Relaxed structures: Mg2Cd4S3Se3

One point defect at a time was put into Mg2Cd4S3Se3: Se vacancy (next to 1 Cd and 3 Mg); Se vacancy (next to 3 Cd and 1 Mg); Cd vacancy (next to 4 Se). The perfect cell has 48 atoms. Its lattice was held, and the atoms relaxed.

Mg2Cd4S3Se3 (P3m1), relaxed in r2SCAN:
{"group": "P3m1", "cell": {"a": 4.208, "c": 20.512}, "sites": [["Cd", "1a", 0, 0, 0.4938], ["Cd", "1c", "2/3", "1/3", 0.3303], ["Cd", "1c", "2/3", "1/3", 0.6713], ["Cd", "1c", "2/3", "1/3", 0.9998], ["Mg", "1a", 0, 0, 0.174], ["Mg", "1a", 0, 0, 0.8302], ["S", "1a", 0, 0, 0.3697], ["S", "1a", 0, 0, 0.7106], ["S", "1c", "2/3", "1/3", 0.2059], ["Se", "1a", 0, 0, 0.0482], ["Se", "1c", "2/3", "1/3", 0.5417], ["Se", "1c", "2/3", "1/3", 0.8704]]}

Mg2Cd4S3Se3 (P3m1), relaxed in PBEsol:
{"group": "P3m1", "cell": {"a": 4.182, "c": 20.349}, "sites": [["Cd", "1a", 0, 0, 0.4937], ["Cd", "1c", "2/3", "1/3", 0], ["Cd", "1c", "2/3", "1/3", 0.3309], ["Cd", "1c", "2/3", "1/3", 0.6709], ["Mg", "1a", 0, 0, 0.1749], ["Mg", "1a", 0, 0, 0.8298], ["S", "1a", 0, 0, 0.3696], ["S", "1a", 0, 0, 0.7093], ["S", "1c", "2/3", "1/3", 0.2066], ["Se", "1a", 0, 0, 0.0481], ["Se", "1c", "2/3", "1/3", 0.5412], ["Se", "1c", "2/3", "1/3", 0.8709]]}

A neutral Se vacancy (next to 1 Cd and 3 Mg) in Mg2Cd4S3Se3 (P3m1), 48-atom cell, relaxed in r2SCAN:
{"group": "P3m1", "cell": {"a": 8.415, "c": 20.512}, "sites": [["Cd", "1a", 0, 0, 0.0472], ["Cd", "1a", 0, 0, 0.3293], ["Cd", "1a", 0, 0, 0.67], ["Cd", "1c", "2/3", "1/3", 0.5053], ["Cd", "3d", 0.0011, 0.5006, 0.6723], ["Cd", "3d", 0.0021, 0.501, 0.3238], ["Cd", "3d", 0.0086, 0.5043, 0.9935], ["Cd", "3d", 0.1683, 0.3366, 0.5054], ["Mg", "1c", "2/3", "1/3", 0.167], ["Mg", "1c", "2/3", "1/3", 0.8277], ["Mg", "3d", 0.1641, 0.3283, 0.8327], ["Mg", "3d", 0.1653, 0.3306, 0.1622], ["S", "1a", 0, 0, 0.7943], ["S", "1c", "2/3", "1/3", 0.2865], ["S", "1c", "2/3", "1/3", 0.6304], ["S", "3d", 0.0029, 0.5015, 0.7973], ["S", "3d", 0.1639, 0.3277, 0.2825], ["S", "3d", 0.1672, 0.3344, 0.6297], ["Se", "1a", 0, 0, 0.458], ["Se", "1c", "2/3", "1/3", 0.9523], ["Se", "3d", 0.1523, 0.3045, 0.9598], ["Se", "3d", 0.5001, 0.0001, 0.4545], ["Se", "3d", 0.501, 0.002, 0.1259]]}

A neutral Se vacancy (next to 1 Cd and 3 Mg) in Mg2Cd4S3Se3 (P3m1), 48-atom cell, relaxed in PBEsol:
{"group": "P3m1", "cell": {"a": 8.364, "c": 20.349}, "sites": [["Cd", "1a", 0, 0, 0.0465], ["Cd", "1a", 0, 0, 0.3297], ["Cd", "1a", 0, 0, 0.6693], ["Cd", "1c", "2/3", "1/3", 0.5053], ["Cd", "3d", 0.0013, 0.5007, 0.6717], ["Cd", "3d", 0.0026, 0.5013, 0.3238], ["Cd", "3d", 0.0081, 0.504, 0.9939], ["Cd", "3d", 0.1684, 0.3368, 0.5053], ["Mg", "1c", "2/3", "1/3", 0.1675], ["Mg", "1c", "2/3", "1/3", 0.8267], ["Mg", "3d", 0.1626, 0.3251, 0.1618], ["Mg", "3d", 0.1641, 0.3282, 0.8323], ["S", "1a", 0, 0, 0.7937], ["S", "1c", "2/3", "1/3", 0.2878], ["S", "1c", "2/3", "1/3", 0.6305], ["S", "3d", 0.0034, 0.5017, 0.7967], ["S", "3d", 0.1637, 0.3275, 0.2833], ["S", "3d", 0.1672, 0.3344, 0.6297], ["Se", "1a", 0, 0, 0.4585], ["Se", "1c", "2/3", "1/3", 0.9522], ["Se", "3d", 0.1515, 0.3031, 0.9608], ["Se", "3d", 0.5001, 0.0002, 0.4547], ["Se", "3d", 0.5008, 0.0016, 0.1257]]}

A neutral Se vacancy (next to 3 Cd and 1 Mg) in Mg2Cd4S3Se3 (P3m1), 48-atom cell, relaxed in r2SCAN:
{"group": "P3m1", "cell": {"a": 8.415, "c": 20.512}, "sites": [["Cd", "1a", 0, 0, 0.5078], ["Cd", "1b", "1/3", "2/3", 0.3251], ["Cd", "1b", "1/3", "2/3", 0.6727], ["Cd", "1b", "1/3", "2/3", 0.9958], ["Cd", "3d", 0.0014, 0.5007, 0.5059], ["Cd", "3d", 0.2653, 0.1327, 0.996], ["Cd", "3d", 0.3355, 0.1677, 0.3279], ["Cd", "3d", 0.3378, 0.1689, 0.6708], ["Mg", "1a", 0, 0, 0.1723], ["Mg", "1a", 0, 0, 0.8092], ["Mg", "3d", 0.0034, 0.5017, 0.8334], ["Mg", "3d", 0.5004, 0.0008, 0.1655], ["S", "1a", 0, 0, 0.2918], ["S", "1a", 0, 0, 0.6343], ["S", "1b", "1/3", "2/3", 0.797], ["S", "3d", 0.0013, 0.5007, 0.6312], ["S", "3d", 0.3342, 0.1671, 0.7969], ["S", "3d", 0.5007, 0.0013, 0.287], ["Se", "1b", "1/3", "2/3", 0.1273], ["Se", "1b", "1/3", "2/3", 0.4567], ["Se", "3d", 0.3275, 0.1638, 0.1268], ["Se", "3d", 0.3328, 0.1664, 0.459], ["Se", "3d", 0.5062, 0.0124, 0.9575]]}

A neutral Se vacancy (next to 3 Cd and 1 Mg) in Mg2Cd4S3Se3 (P3m1), 48-atom cell, relaxed in PBEsol:
{"group": "P3m1", "cell": {"a": 8.364, "c": 20.349}, "sites": [["Cd", "1a", 0, 0, 0.5072], ["Cd", "1b", "1/3", "2/3", 0.3258], ["Cd", "1b", "1/3", "2/3", 0.6717], ["Cd", "1b", "1/3", "2/3", 0.9945], ["Cd", "3d", 0.0012, 0.5006, 0.5066], ["Cd", "3d", 0.2664, 0.1332, 0.9951], ["Cd", "3d", 0.3355, 0.1677, 0.6709], ["Cd", "3d", 0.336, 0.168, 0.3283], ["Mg", "1a", 0, 0, 0.1729], ["Mg", "1a", 0, 0, 0.8152], ["Mg", "3d", 0.0034, 0.5017, 0.8324], ["Mg", "3d", 0.5003, 0.0006, 0.1653], ["S", "1a", 0, 0, 0.2931], ["S", "1a", 0, 0, 0.6331], ["S", "1b", "1/3", "2/3", 0.796], ["S", "3d", 0.0005, 0.5003, 0.6317], ["S", "3d", 0.3338, 0.1669, 0.7968], ["S", "3d", 0.5006, 0.0011, 0.2877], ["Se", "1b", "1/3", "2/3", 0.1259], ["Se", "1b", "1/3", "2/3", 0.4573], ["Se", "3d", 0.3267, 0.1634, 0.1255], ["Se", "3d", 0.3335, 0.1668, 0.4592], ["Se", "3d", 0.5065, 0.0129, 0.9576]]}

A neutral Cd vacancy (next to 4 Se) in Mg2Cd4S3Se3 (P3m1), 48-atom cell, relaxed in r2SCAN:
{"group": "P3m1", "cell": {"a": 8.415, "c": 20.512}, "sites": [["Cd", "1a", 0, 0, 0.3258], ["Cd", "1a", 0, 0, 0.6705], ["Cd", "1c", "2/3", "1/3", 0.5068], ["Cd", "3d", 0.0001, 0.5, 0.3268], ["Cd", "3d", 0.0006, 0.5003, 0.6708], ["Cd", "3d", 0.0066, 0.5033, 0.0004], ["Cd", "3d", 0.1665, 0.3329, 0.5062], ["Mg", "1c", "2/3", "1/3", 0.1676], ["Mg", "1c", "2/3", "1/3", 0.8266], ["Mg", "3d", 0.1612, 0.3223, 0.1678], ["Mg", "3d", 0.1663, 0.3326, 0.8287], ["S", "1a", 0, 0, 0.7945], ["S", "1c", "2/3", "1/3", 0.2882], ["S", "1c", "2/3", "1/3", 0.6309], ["S", "3d", 0.0004, 0.5002, 0.7952], ["S", "3d", 0.1667, 0.3334, 0.6303], ["S", "3d", 0.1669, 0.3339, 0.2887], ["Se", "1a", 0, 0, 0.1231], ["Se", "1a", 0, 0, 0.4572], ["Se", "1c", "2/3", "1/3", 0.9531], ["Se", "3d", 0.0019, 0.5009, 0.1293], ["Se", "3d", 0.1583, 0.3165, 0.9551], ["Se", "3d", 0.5002, 0.0003, 0.4577]]}

A neutral Cd vacancy (next to 4 Se) in Mg2Cd4S3Se3 (P3m1), 48-atom cell, relaxed in PBEsol:
{"group": "P3m1", "cell": {"a": 8.364, "c": 20.349}, "sites": [["Cd", "1a", 0, 0, 0.3272], ["Cd", "1a", 0, 0, 0.6702], ["Cd", "1c", "2/3", "1/3", 0.5072], ["Cd", "3d", 0.0001, 0.5, 0.3266], ["Cd", "3d", 0.0007, 0.5004, 0.6708], ["Cd", "3d", 0.009, 0.5045, 0.9995], ["Cd", "3d", 0.1669, 0.3339, 0.5065], ["Mg", "1c", "2/3", "1/3", 0.1668], ["Mg", "1c", "2/3", "1/3", 0.8264], ["Mg", "3d", 0.159, 0.3179, 0.1677], ["Mg", "3d", 0.1661, 0.3321, 0.8292], ["S", "1a", 0, 0, 0.794], ["S", "1c", "2/3", "1/3", 0.2886], ["S", "1c", "2/3", "1/3", 0.6312], ["S", "3d", 0.0008, 0.5004, 0.7951], ["S", "3d", 0.1664, 0.3329, 0.2895], ["S", "3d", 0.1668, 0.3337, 0.6305], ["Se", "1a", 0, 0, 0.117], ["Se", "1a", 0, 0, 0.4583], ["Se", "1c", "2/3", "1/3", 0.954], ["Se", "3d", 0.0031, 0.5016, 0.1287], ["Se", "3d", 0.1551, 0.3102, 0.9565], ["Se", "3d", 0.5003, 0.0006, 0.4577]]}
